Relaxed structures: In5AlP4Sb2

A uniaxial stress strained In5AlP4Sb2 along [1-100]. Positive strain is tensile. Indices refer to the conventional cell of the ordered crystal (P3m1). The atoms and the rest of the lattice relaxed, so that the only stress is the imposed one.

In5AlP4Sb2 (P3m1), relaxed in GAM (VASP):
{"group": "P3m1", "cell": {"a": 4.329, "c": 21.389}, "sites": [["Al", "1b", "1/3", "2/3", 0.6579], ["In", "1a", 0, 0, 0.5063], ["In", "1a", 0, 0, 0.9977], ["In", "1b", "1/3", "2/3", 0.1893], ["In", "1c", "2/3", "1/3", 0.3475], ["In", "1c", "2/3", "1/3", 0.8056], ["P", "1a", 0, 0, 0.6274], ["P", "1b", "1/3", "2/3", 0.309], ["P", "1b", "1/3", "2/3", 0.7681], ["P", "1c", "2/3", "1/3", 0.4679], ["Sb", "1a", 0, 0, 0.1321], ["Sb", "1c", "2/3", "1/3", 0.9412]]}

In5AlP4Sb2 (P3m1), relaxed in r2SCAN+D3(BJ)-ATM+SOC (our DFT code):
{"group": "P3m1", "cell": {"a": 4.252, "c": 21.008}, "sites": [["Al", "1b", "1/3", "2/3", 0.658], ["In", "1a", 0, 0, 0.506], ["In", "1a", 0, 0, 0.9983], ["In", "1b", "1/3", "2/3", 0.1873], ["In", "1c", "2/3", "1/3", 0.346], ["In", "1c", "2/3", "1/3", 0.8081], ["P", "1a", 0, 0, 0.6282], ["P", "1b", "1/3", "2/3", 0.3077], ["P", "1b", "1/3", "2/3", 0.7702], ["P", "1c", "2/3", "1/3", 0.4674], ["Sb", "1a", 0, 0, 0.1307], ["Sb", "1c", "2/3", "1/3", 0.942]]}

In5AlP4Sb2 (P3m1), -1.5% uniaxial strain along [1-100], relaxed in r2SCAN (our DFT code):
{"group": "Cm", "cell": {"a": 7.288, "b": 4.299, "c": 21.135, "beta": 90.4}, "sites": [["Al", "2a", 0.3331, 0, 0.3418], ["In", "2a", 0.0007, 0, 0.4939], ["In", "2a", 0.003, 0, 0.0015], ["In", "2a", 0.1667, 0.5, 0.6539], ["In", "2a", 0.1681, 0.5, 0.1916], ["In", "2a", 0.3341, 0, 0.8127], ["P", "2a", 0.1656, 0.5, 0.5328], ["P", "2a", 0.3316, 0, 0.6926], ["P", "2a", 0.333, 0, 0.23], ["P", "2a", 0.4994, 0.5, 0.3719], ["Sb", "2a", 0.1669, 0.5, 0.058], ["Sb", "2a", 0.4978, 0.5, 0.8694]]}

In5AlP4Sb2 (P3m1), -1.5% uniaxial strain along [1-100], relaxed in PBEsol (our DFT code):
{"group": "Cm", "cell": {"a": 7.254, "b": 4.277, "c": 21.022, "beta": 90.41}, "sites": [["Al", "2a", 0.3334, 0, 0.3427], ["In", "2a", 0.0005, 0, 0.4937], ["In", "2a", 0.0025, 0, 0.0015], ["In", "2a", 0.1667, 0.5, 0.6533], ["In", "2a", 0.1683, 0.5, 0.1925], ["In", "2a", 0.3341, 0, 0.812], ["P", "2a", 0.1654, 0.5, 0.5323], ["P", "2a", 0.3316, 0, 0.692], ["P", "2a", 0.3332, 0, 0.2302], ["P", "2a", 0.4993, 0.5, 0.3717], ["Sb", "2a", 0.1668, 0.5, 0.0586], ["Sb", "2a", 0.4983, 0.5, 0.8694]]}

In5AlP4Sb2 (P3m1), -1.5% uniaxial strain along [1-100], relaxed in GAM (VASP):
{"group": "Cm", "cell": {"a": 7.385, "b": 4.354, "c": 21.43, "beta": 90.35}, "sites": [["Al", "2a", 0.3323, 0, 0.342], ["In", "2a", 0.0007, 0, 0.4936], ["In", "2a", 0.0023, 0, 0.002], ["In", "2a", 0.1669, 0.5, 0.6525], ["In", "2a", 0.1673, 0.5, 0.1941], ["In", "2a", 0.3349, 0, 0.8106], ["P", "2a", 0.1662, 0.5, 0.5323], ["P", "2a", 0.3323, 0, 0.6911], ["P", "2a", 0.3326, 0, 0.2321], ["P", "2a", 0.4997, 0.5, 0.3727], ["Sb", "2a", 0.1664, 0.5, 0.0589], ["Sb", "2a", 0.4985, 0.5, 0.8681]]}

In5AlP4Sb2 (P3m1), -1.5% uniaxial strain along [1-100], relaxed in r2SCAN+D3(BJ)-ATM+SOC (our DFT code):
{"group": "Cm", "cell": {"a": 7.255, "b": 4.277, "c": 21.062, "beta": 90.4}, "sites": [["Al", "2a", 0.3331, 0, 0.3419], ["In", "2a", 0.0007, 0, 0.4938], ["In", "2a", 0.0023, 0, 0.0015], ["In", "2a", 0.1668, 0.5, 0.6537], ["In", "2a", 0.1681, 0.5, 0.1917], ["In", "2a", 0.3341, 0, 0.8125], ["P", "2a", 0.1657, 0.5, 0.5327], ["P", "2a", 0.3318, 0, 0.6924], ["P", "2a", 0.333, 0, 0.2301], ["P", "2a", 0.4993, 0.5, 0.3719], ["Sb", "2a", 0.1667, 0.5, 0.0583], ["Sb", "2a", 0.4985, 0.5, 0.8695]]}

In5AlP4Sb2 (P3m1), -0.75% uniaxial strain along [1-100], relaxed in r2SCAN (our DFT code):
{"group": "Cm", "cell": {"a": 7.343, "b": 4.288, "c": 21.106, "beta": 90.2}, "sites": [["Al", "2a", 0.3332, 0, 0.3418], ["In", "2a", 0.0003, 0, 0.494], ["In", "2a", 0.002, 0, 0.0017], ["In", "2a", 0.1666, 0.5, 0.654], ["In", "2a", 0.1674, 0.5, 0.1917], ["In", "2a", 0.3338, 0, 0.8128], ["P", "2a", 0.1661, 0.5, 0.5327], ["P", "2a", 0.3323, 0, 0.6925], ["P", "2a", 0.3332, 0, 0.2298], ["P", "2a", 0.4997, 0.5, 0.3719], ["Sb", "2a", 0.1669, 0.5, 0.0578], ["Sb", "2a", 0.4984, 0.5, 0.8693]]}

In5AlP4Sb2 (P3m1), -0.75% uniaxial strain along [1-100], relaxed in PBEsol (our DFT code):
{"group": "Cm", "cell": {"a": 7.309, "b": 4.264, "c": 20.992, "beta": 90.2}, "sites": [["Al", "2a", 0.3333, 0, 0.3429], ["In", "2a", 0.0002, 0, 0.4938], ["In", "2a", 0.0012, 0, 0.0017], ["In", "2a", 0.1666, 0.5, 0.6533], ["In", "2a", 0.1675, 0.5, 0.1928], ["In", "2a", 0.3337, 0, 0.812], ["P", "2a", 0.166, 0.5, 0.5321], ["P", "2a", 0.3325, 0, 0.6918], ["P", "2a", 0.3333, 0, 0.2301], ["P", "2a", 0.4997, 0.5, 0.3716], ["Sb", "2a", 0.1667, 0.5, 0.0585], ["Sb", "2a", 0.4992, 0.5, 0.8693]]}

In5AlP4Sb2 (P3m1), -0.75% uniaxial strain along [1-100], relaxed in GAM (VASP):
{"group": "Cm", "cell": {"a": 7.441, "b": 4.343, "c": 21.411, "beta": 90.18}, "sites": [["Al", "2a", 0.3327, 0, 0.3421], ["In", "2a", 0.0004, 0, 0.4936], ["In", "2a", 0.0014, 0, 0.0022], ["In", "2a", 0.1668, 0.5, 0.1942], ["In", "2a", 0.1669, 0.5, 0.6525], ["In", "2a", 0.3343, 0, 0.8107], ["P", "2a", 0.1665, 0.5, 0.5322], ["P", "2a", 0.3328, 0, 0.232], ["P", "2a", 0.3329, 0, 0.6911], ["P", "2a", 0.4999, 0.5, 0.3726], ["Sb", "2a", 0.1665, 0.5, 0.0588], ["Sb", "2a", 0.499, 0.5, 0.868]]}

In5AlP4Sb2 (P3m1), -0.75% uniaxial strain along [1-100], relaxed in r2SCAN+D3(BJ)-ATM+SOC (our DFT code):
{"group": "Cm", "cell": {"a": 7.311, "b": 4.264, "c": 21.034, "beta": 90.19}, "sites": [["Al", "2a", 0.3332, 0, 0.342], ["In", "2a", 0.0003, 0, 0.4939], ["In", "2a", 0.0011, 0, 0.0016], ["In", "2a", 0.1667, 0.5, 0.6539], ["In", "2a", 0.1674, 0.5, 0.1918], ["In", "2a", 0.3337, 0, 0.8126], ["P", "2a", 0.1662, 0.5, 0.5326], ["P", "2a", 0.3326, 0, 0.6924], ["P", "2a", 0.3332, 0, 0.2299], ["P", "2a", 0.4997, 0.5, 0.3718], ["Sb", "2a", 0.1667, 0.5, 0.0581], ["Sb", "2a", 0.4992, 0.5, 0.8694]]}

In5AlP4Sb2 (P3m1), +0.75% uniaxial strain along [1-100], relaxed in r2SCAN (our DFT code):
{"group": "Cm", "cell": {"a": 7.454, "b": 4.256, "c": 21.062, "beta": 90.19}, "sites": [["Al", "2a", 0.1664, 0.5, 0.3418], ["In", "2a", 0.0003, 0, 0.4942], ["In", "2a", 0.002, 0, 0.0018], ["In", "2a", 0.1672, 0.5, 0.813], ["In", "2a", 0.3332, 0, 0.6542], ["In", "2a", 0.334, 0, 0.1918], ["P", "2a", 0.1656, 0.5, 0.6924], ["P", "2a", 0.1665, 0.5, 0.2296], ["P", "2a", 0.3328, 0, 0.5326], ["P", "2a", 0.4997, 0.5, 0.3718], ["Sb", "2a", 0.3336, 0, 0.0576], ["Sb", "2a", 0.4986, 0.5, 0.8691]]}

In5AlP4Sb2 (P3m1), +0.75% uniaxial strain along [1-100], relaxed in PBEsol (our DFT code):
{"group": "Cm", "cell": {"a": 7.42, "b": 4.24, "c": 20.934, "beta": 90.2}, "sites": [["Al", "2a", 0.1666, 0.5, 0.343], ["In", "2a", 0.0002, 0, 0.4941], ["In", "2a", 0.0011, 0, 0.0019], ["In", "2a", 0.1671, 0.5, 0.8122], ["In", "2a", 0.3333, 0, 0.6535], ["In", "2a", 0.3341, 0, 0.193], ["P", "2a", 0.1659, 0.5, 0.6917], ["P", "2a", 0.1666, 0.5, 0.2299], ["P", "2a", 0.3327, 0, 0.5319], ["P", "2a", 0.4997, 0.5, 0.3715], ["Sb", "2a", 0.3333, 0, 0.0583], ["Sb", "2a", 0.4993, 0.5, 0.8691]]}

In5AlP4Sb2 (P3m1), +0.75% uniaxial strain along [1-100], relaxed in GAM (VASP):
{"group": "Cm", "cell": {"a": 7.554, "b": 4.315, "c": 21.367, "beta": 90.16}, "sites": [["Al", "2a", 0.1659, 0.5, 0.342], ["In", "2a", 0.0004, 0, 0.4938], ["In", "2a", 0.0015, 0, 0.0023], ["In", "2a", 0.1677, 0.5, 0.8109], ["In", "2a", 0.3334, 0, 0.1943], ["In", "2a", 0.3334, 0, 0.6527], ["P", "2a", 0.1662, 0.5, 0.2318], ["P", "2a", 0.1662, 0.5, 0.6911], ["P", "2a", 0.3332, 0, 0.5321], ["P", "2a", 0.4999, 0.5, 0.3725], ["Sb", "2a", 0.3333, 0, 0.0586], ["Sb", "2a", 0.499, 0.5, 0.8679]]}

In5AlP4Sb2 (P3m1), +0.75% uniaxial strain along [1-100], relaxed in r2SCAN+D3(BJ)-ATM+SOC (our DFT code):
{"group": "Cm", "cell": {"a": 7.421, "b": 4.24, "c": 20.977, "beta": 90.19}, "sites": [["Al", "2a", 0.1664, 0.5, 0.342], ["In", "2a", 0.0003, 0, 0.4941], ["In", "2a", 0.0011, 0, 0.0018], ["In", "2a", 0.1671, 0.5, 0.8129], ["In", "2a", 0.3334, 0, 0.6541], ["In", "2a", 0.334, 0, 0.192], ["P", "2a", 0.1659, 0.5, 0.6922], ["P", "2a", 0.1665, 0.5, 0.2297], ["P", "2a", 0.3329, 0, 0.5325], ["P", "2a", 0.4997, 0.5, 0.3717], ["Sb", "2a", 0.3333, 0, 0.0578], ["Sb", "2a", 0.4993, 0.5, 0.8692]]}

In5AlP4Sb2 (P3m1), +1.5% uniaxial strain along [1-100], relaxed in r2SCAN (our DFT code):
{"group": "Cm", "cell": {"a": 7.51, "b": 4.245, "c": 21.031, "beta": 90.36}, "sites": [["Al", "2a", 0.1661, 0.5, 0.3418], ["In", "2a", 0.0006, 0, 0.4943], ["In", "2a", 0.0028, 0, 0.002], ["In", "2a", 0.1677, 0.5, 0.8132], ["In", "2a", 0.3334, 0, 0.6543], ["In", "2a", 0.3345, 0, 0.1919], ["P", "2a", 0.1651, 0.5, 0.6923], ["P", "2a", 0.1663, 0.5, 0.2295], ["P", "2a", 0.3324, 0, 0.5325], ["P", "2a", 0.4995, 0.5, 0.3717], ["Sb", "2a", 0.3335, 0, 0.0575], ["Sb", "2a", 0.4981, 0.5, 0.869]]}

In5AlP4Sb2 (P3m1), +1.5% uniaxial strain along [1-100], relaxed in PBEsol (our DFT code):
{"group": "Cm", "cell": {"a": 7.475, "b": 4.228, "c": 20.905, "beta": 90.38}, "sites": [["Al", "2a", 0.1665, 0.5, 0.3429], ["In", "2a", 0.0005, 0, 0.4942], ["In", "2a", 0.0021, 0, 0.002], ["In", "2a", 0.1675, 0.5, 0.8125], ["In", "2a", 0.3333, 0, 0.6537], ["In", "2a", 0.3348, 0, 0.1929], ["P", "2a", 0.1651, 0.5, 0.6917], ["P", "2a", 0.1665, 0.5, 0.2297], ["P", "2a", 0.3322, 0, 0.5319], ["P", "2a", 0.4994, 0.5, 0.3714], ["Sb", "2a", 0.3333, 0, 0.058], ["Sb", "2a", 0.4987, 0.5, 0.869]]}

In5AlP4Sb2 (P3m1), +1.5% uniaxial strain along [1-100], relaxed in GAM (VASP):
{"group": "Cm", "cell": {"a": 7.61, "b": 4.306, "c": 21.342, "beta": 90.29}, "sites": [["Al", "2a", 0.1652, 0.5, 0.342], ["In", "2a", 0.0008, 0, 0.4939], ["In", "2a", 0.002, 0, 0.0024], ["In", "2a", 0.1683, 0.5, 0.8111], ["In", "2a", 0.3336, 0, 0.6528], ["In", "2a", 0.3336, 0, 0.1942], ["P", "2a", 0, 0, 0.3725], ["P", "2a", 0.1659, 0.5, 0.6911], ["P", "2a", 0.1659, 0.5, 0.2317], ["P", "2a", 0.3332, 0, 0.5321], ["Sb", "2a", 0.3329, 0, 0.0584], ["Sb", "2a", 0.4986, 0.5, 0.8678]]}

In5AlP4Sb2 (P3m1), +1.5% uniaxial strain along [1-100], relaxed in r2SCAN+D3(BJ)-ATM+SOC (our DFT code):
{"group": "Cm", "cell": {"a": 7.476, "b": 4.229, "c": 20.947, "beta": 90.36}, "sites": [["Al", "2a", 0.1662, 0.5, 0.342], ["In", "2a", 0.0007, 0, 0.4943], ["In", "2a", 0.0022, 0, 0.002], ["In", "2a", 0.1676, 0.5, 0.813], ["In", "2a", 0.3335, 0, 0.6542], ["In", "2a", 0.3346, 0, 0.1921], ["P", "2a", 0.1653, 0.5, 0.6922], ["P", "2a", 0.1663, 0.5, 0.2295], ["P", "2a", 0.3325, 0, 0.5324], ["P", "2a", 0.4994, 0.5, 0.3716], ["Sb", "2a", 0.3333, 0, 0.0577], ["Sb", "2a", 0.4986, 0.5, 0.869]]}

In5AlP4Sb2 (P3m1), +1.5% uniaxial strain along [1-100], other dimensions held, relaxed in r2SCAN (our DFT code):
{"group": "Cm", "cell": {"a": 7.51, "b": 4.272, "c": 21.083, "beta": 90.0}, "sites": [["Al", "2a", 0.1663, 0.5, 0.3417], ["In", "2a", 0.0005, 0, 0.4944], ["In", "2a", 0.0026, 0, 0.002], ["In", "2a", 0.1671, 0.5, 0.8133], ["In", "2a", 0.3331, 0, 0.6543], ["In", "2a", 0.3351, 0, 0.1918], ["P", "2a", 0.165, 0.5, 0.6924], ["P", "2a", 0.167, 0.5, 0.2295], ["P", "2a", 0.3325, 0, 0.5326], ["P", "2a", 0.4997, 0.5, 0.3718], ["Sb", "2a", 0.3334, 0, 0.0573], ["Sb", "2a", 0.4976, 0.5, 0.8689]]}

In5AlP4Sb2 (P3m1), +1.5% uniaxial strain along [1-100], other dimensions held, relaxed in PBEsol (our DFT code):
{"group": "Cm", "cell": {"a": 7.475, "b": 4.252, "c": 20.962, "beta": 90.0}, "sites": [["Al", "2a", 0.1667, 0.5, 0.3429], ["In", "2a", 0.0004, 0, 0.4942], ["In", "2a", 0.0019, 0, 0.002], ["In", "2a", 0.1669, 0.5, 0.8125], ["In", "2a", 0.333, 0, 0.6537], ["In", "2a", 0.3355, 0, 0.1929], ["P", "2a", 0.1649, 0.5, 0.6917], ["P", "2a", 0.1673, 0.5, 0.2297], ["P", "2a", 0.3323, 0, 0.5319], ["P", "2a", 0.4997, 0.5, 0.3715], ["Sb", "2a", 0.3332, 0, 0.0579], ["Sb", "2a", 0.4981, 0.5, 0.8689]]}

In5AlP4Sb2 (P3m1), +1.5% uniaxial strain along [1-100], other dimensions held, relaxed in GAM (VASP):
{"group": "Cm", "cell": {"a": 7.61, "b": 4.329, "c": 21.39, "beta": 90.0}, "sites": [["Al", "2a", 0.1656, 0.5, 0.3419], ["In", "2a", 0.0006, 0, 0.4938], ["In", "2a", 0.0019, 0, 0.0025], ["In", "2a", 0.1677, 0.5, 0.8112], ["In", "2a", 0.3332, 0, 0.6528], ["In", "2a", 0.3342, 0, 0.1942], ["P", "2a", 0.0001, 0, 0.3726], ["P", "2a", 0.1657, 0.5, 0.6912], ["P", "2a", 0.1666, 0.5, 0.2317], ["P", "2a", 0.3331, 0, 0.5322], ["Sb", "2a", 0.333, 0, 0.0583], ["Sb", "2a", 0.4982, 0.5, 0.8677]]}

In5AlP4Sb2 (P3m1), +1.5% uniaxial strain along [1-100], other dimensions held, relaxed in r2SCAN+D3(BJ)-ATM+SOC (our DFT code):
{"group": "Cm", "cell": {"a": 7.476, "b": 4.253, "c": 21.002, "beta": 90.0}, "sites": [["Al", "2a", 0.1664, 0.5, 0.3419], ["In", "2a", 0.0005, 0, 0.4943], ["In", "2a", 0.002, 0, 0.002], ["In", "2a", 0.1669, 0.5, 0.8131], ["In", "2a", 0.3333, 0, 0.6542], ["In", "2a", 0.3352, 0, 0.192], ["P", "2a", 0.1652, 0.5, 0.6923], ["P", "2a", 0.1671, 0.5, 0.2295], ["P", "2a", 0.3325, 0, 0.5325], ["P", "2a", 0.4996, 0.5, 0.3717], ["Sb", "2a", 0.3332, 0, 0.0575], ["Sb", "2a", 0.4981, 0.5, 0.869]]}
